Relaxed structures: FePbO3

In FePbO3, a fraction x of the Fe atoms was replaced by Sn. Every composition used one cell of 10 atoms with 2 of these sites, and the atoms and the lattice relaxed.

FePbO3 (R-3), spin-polarized, relaxed in r2SCAN+rVV10 (our DFT code) (doubtful):
{"group": "R-3", "cell": {"a": 5.088, "c": 19.515}, "sites": [["Fe", "6c", 0, 0, 0.3334], ["O", "18f", 0.0003, 0.6227, 0.9454], ["Pb", "6c", 0, 0, 0.1128]]}

FePbO3 (R-3), spin-polarized, relaxed in rVV10 (our DFT code) (doubtful):
{"group": "R-3", "cell": {"a": 5.052, "c": 19.929}, "sites": [["Fe", "6c", 0, 0, 0.3333], ["O", "18f", 0, 0.3802, 0.0522], ["Pb", "6c", 0, 0, 0.1121]]}

FePbO3 (R-3), spin-polarized, relaxed in LDA (SIESTA) (doubtful):
{"group": "R-3", "cell": {"a": 4.959, "c": 18.988}, "sites": [["Fe", "6c", 0, 0, 0.3333], ["O", "18f", 0.0001, 0.3849, 0.9463], ["Pb", "6c", 0, 0, 0.1155]]}

FeSnPb2O6 (R3), spin-polarized, relaxed in rVV10 (our DFT code) (doubtful):
{"group": "R3", "cell": {"a": 5.347, "c": 18.725}, "sites": [["Fe", "3a", 0, 0, 0.6659], ["O", "9b", 0.0551, 0.6945, 0.3921], ["O", "9b", 0.0564, 0.3583, 0.2748], ["Pb", "3a", 0, 0, 0.1179], ["Pb", "3a", 0, 0, 0.8812], ["Sn", "3a", 0, 0, 0.3343]]}

FeSnPb2O6 (R3), spin-polarized, relaxed in LDA (SIESTA) (doubtful):
{"group": "R3", "cell": {"a": 5.302, "c": 17.315}, "sites": [["Fe", "3a", 0, 0, 0.3352], ["O", "9b", 0.0263, 0.401, 0.063], ["O", "9b", 0.0303, 0.7307, 0.2704], ["Pb", "3a", 0, 0, 0.1249], ["Pb", "3a", 0, 0, 0.8757], ["Sn", "3a", 0, 0, 0.6643]]}

SnPbO3 (R-3), relaxed in rVV10 (our DFT code) (doubtful: it relaxed to a cell whose proportions differ from the given one's by over 8%):
{"group": "R-3", "cell": {"a": 5.599, "c": 18.281}, "sites": [["O", "18f", 0.0049, 0.3738, 0.9367], ["Pb", "6c", 0, 0, 0.1226], ["Sn", "6c", 0, 0, 0.3362]]}

SnPbO3 (R-3), relaxed in LDA (CP2K):
{"group": "R-3", "cell": {"a": 5.394, "c": 18.866}, "sites": [["O", "18f", 0.002, 0.3648, 0.9409], ["Pb", "6c", 0, 0, 0.1159], ["Sn", "6c", 0, 0, 0.3344]]}
